Computed properties of Fe4Co3Ni (Pmm2)

The starting structure is that of Co (P6_3/mmc), with 1/2 of the Co replaced by Fe and 1/8 of the Co replaced by Ni in one ordered arrangement.

How was it computed?
PBEsol: plane-wave DFT (VASP), gave the structure
SevenNet-l3i5: machine-learned potential, relaxed for itself
WC: all-electron DFT with the Wu-Cohen GGA (FLEUR), at the PBEsol geometry

Computing times, on virtual CPUs of a shared server
Method | k-points | One run
PBEsol (VASP) | 15×5×9 | not given
WC (FLEUR) | 15×5×9 | 22 min on 8 CPUs
SevenNet-l3i5 | n/a | under 1 s on 1 CPU
One run is the wall time to compute the 8-atom cell from scratch, at fixed geometry with those k-points, plus any analysis of its bands, orbitals and charges, which differs between methods.

Bulk Fe4Co3Ni was computed with parallel spins. At its relaxed geometry under PBEsol, one antiparallel start ends within 15 meV per magnetic atom, so the true order is left open.

Where are the atoms?
The crystal is orthorhombic (Pmm2). Its primitive cell in POSCAR format:
Fe4Co3Ni
1.0
0 2.4748 0
0 0 8.2207
4.2499 0 0
Fe Co Ni
4 3 1
Direct
0.5 0.7437 0.1697
0.5 0.2563 0.1697
0 0 0.3363
0.5 0.5 0.8193
0 0.7541 0.6702
0 0.2459 0.6702
0.5 0 0.8378
0 0.5 0.3268

What does the calculation predict?
Property | Method and value
Formation energy (eV/atom) | PBEsol gives 0.068, SevenNet-l3i5 gives −0.088
Spin moment per atom (μB) | PBEsol gives 1.89, WC gives 1.84
Volume per atom (Å³) | PBEsol gives 10.81, SevenNet-l3i5 gives 11.14
Bulk modulus (GPa) | SevenNet-l3i5 gives 114

It has no band gap in PBEsol, and the states at the Fermi level are mainly Fe d and Co d. The force field EAM disagrees on the bulk modulus, giving 147 GPa. LDA in the program GPAW has no result, as it didn't converge within the allowed steps.

What is known of its stability?
At 0 K, SevenNet-l3i5 finds it unstable, with imaginary vibration in a supercell of 64 atoms (down to 43i cm⁻¹). In PBEsol it is unstable against its elements.